ZnInGaSe3Te (P1)

The starting structure is a calculated one from the Open Quantum Materials Database.

We optimised the atoms and lattice with plane-wave r2SCAN in our DFT code. We then ran the hybrid HSE06 (VASP) on the result. For comparison we relaxed it with PBEsol (our DFT code).

Computing times, on virtual CPUs of a shared AMD EPYC server
Method | k-points | One run
r2SCAN (our DFT code) | 5×5×5 | 2.5 min on 1 CPU
PBEsol (our DFT code) | 5×5×5 | 86 s on 1 CPU
r2SCAN+D3(BJ) (GPAW) | 5×5×5 | not given
HSE06 (VASP) | 3×3×3 | not given
DD-RSH-CAM (VASP) | 3×3×3 | not given
One run is the wall time to compute the 7-atom cell from scratch, at fixed geometry with those k-points, plus any analysis of its bands, orbitals and charges, which differs between methods. One run of DD-RSH-CAM (VASP) leaves out the run for its permittivity.

Spin-orbit coupling is left out of the properties listed below, though the crystal holds Te.

Property | r2SCAN | HSE06 | PBEsol
Band gap (eV) | 1.53 | 1.95 | 1.02
Formation energy (eV/atom) | −0.684 | n/a | −0.514
Volume per atom (Å³) | 27.77 | n/a | 26.83
Mean static permittivity | 10.4 | n/a | n/a
Bulk modulus (GPa) | n/a | n/a | 35
Harmonic-mean electron mass (m_e) | 0.157 | n/a | 0.118

In r2SCAN the gap is direct; the valence edge is mainly Se p and Te p.

At 0 K, r2SCAN finds no imaginary vibration at the zone centre.

{"space_group": "P1 (No. 1)", "abc_angstrom": [5.87, 5.875, 6.905], "angles": [113.81, 113.72, 91.38], "sites": [["Zn", "1a", 0.9989, 0.0004, 0.9996], ["Ga", "1a", 0.2577, 0.7758, 0.514], ["Se", "1a", 0.1031, 0.118, 0.7346], ["Se", "1a", 0.3728, 0.9114, 0.2704], ["Se", "1a", 0.6203, 0.6405, 0.7337], ["In", "1a", 0.4866, 0.5169, 0.0028], ["Te", "1a", 0.8821, 0.3762, 0.2907]]}

Zn has 3 Se at 2.47 to 2.48 and 1 Te at 2.64 Å; In has 3 Se at 2.61 to 2.62 and 1 Te at 2.78 Å; Ga has 3 Se at 2.43 and 1 Te at 2.62 Å.